Sc2Ge2Se7 (C2/m)

Sc2Ge2Se7 was derived from Sc2Ge2O7 (C2/m) by replacing O by Se.

We optimised the atoms and lattice with plane-wave r2SCAN in our DFT code, keeping the symmetry. We then ran mTASK (VASP) on the result. For comparison we relaxed it with PBEsol (our DFT code) and the machine-learned potential MACE-MPA-0.

Computing times, on virtual CPUs of a shared AMD EPYC server
Method | k-points | One run
r2SCAN (our DFT code) | 5×5×6 | 2.3 min on 1 CPU
r2SCAN (VASP) | 5×5×6 | not given
PBEsol (our DFT code) | 5×5×6 | 79 s on 1 CPU
rSCAN (VASP) | 5×5×6 | not given
mTASK (VASP) | 5×5×6 | not given
MACE-MPA-0 | n/a | under 1 s on 1 CPU
One run is the wall time to compute the 11-atom cell from scratch, at fixed geometry with those k-points, plus any analysis of its bands, orbitals and charges, which differs between methods.

A machine-learned potential finds that this structure, once disturbed, distorts and gains at least 72 meV per atom. mTASK is a more strongly nonlocal form of the meta-GGA TASK, made for the gaps of low-dimensional materials. The density of states is a broadened average over interpolated bands, and can be 20% or more from the value at the Fermi level itself.

{"space_group": "C2/m (No. 12)", "abc_angstrom": [8.939, 11.051, 6.211], "angles": [90, 102.72, 90], "sites": [["Se", "2c", 0, 0, 0.5], ["Se", "4i", 0.5843, 0, 0.2532], ["Se", "8j", 0.255, 0.1849, 0.2138], ["Sc", "4g", 0, 0.3061, 0], ["Ge", "4i", 0.237, 0, 0.4009]]}

Band gap (eV): r2SCAN gives 0.00, PBEsol gives 0.00, mTASK gives 0.36
Formation energy (eV/atom): r2SCAN gives −0.831, PBEsol gives −0.695, MACE-MPA-0 gives −0.701
Volume per atom (Å³): r2SCAN gives 27.20, PBEsol gives 26.38, MACE-MPA-0 gives 28.41
Bulk modulus (GPa): PBEsol gives 42, MACE-MPA-0 gives 39
Density of states within 0.4 eV of E_F (states/eV per atom): r2SCAN gives 0.17, PBEsol gives 0.23
Shear modulus (GPa): PBEsol gives 18, MACE-MPA-0 gives 13
Debye temperature from elasticity (K): PBEsol gives 223, MACE-MPA-0 gives 194
Highest phonon at Γ (cm⁻¹): PBEsol gives 261, MACE-MPA-0 gives 207

It has no band gap in r2SCAN, and the states at the Fermi level are mainly Se p.

At 0 K, PBEsol finds it unstable, with imaginary vibration at the zone centre (down to 127i cm⁻¹).